Relaxed structures: HfSnO4

One point defect at a time was put into HfSnO4: O vacancy (next to 1 Hf and 2 Sn); Sn-on-Hf antisite. The perfect cell has 24 atoms. Its lattice was held, and the atoms relaxed.

A neutral O vacancy (next to 1 Hf and 2 Sn) in HfSnO4 (Cmmm), 24-atom cell, relaxed in PBE (Quantum ESPRESSO):
{"group": "Imm2", "cell": {"a": 6.853, "b": 12.919, "c": 6.909}, "sites": [["Hf", "2a", 0, 0, 0.4824], ["Hf", "2b", 0, 0.5, 0.5072], ["Hf", "4d", 0, 0.2504, 0.4965], ["O", "2a", 0, 0, 0.2001], ["O", "2b", 0, 0.5, 0.1995], ["O", "2b", 0, 0.5, 0.8114], ["O", "4d", 0, 0.2442, 0.1912], ["O", "4d", 0, 0.2557, 0.8029], ["O", "8e", 0.1922, 0.3752, 0.4955], ["O", "8e", 0.1926, 0.1231, 0.5141], ["Sn", "4d", 0, 0.1209, 0.9797], ["Sn", "4d", 0, 0.3743, 0.0079]]}
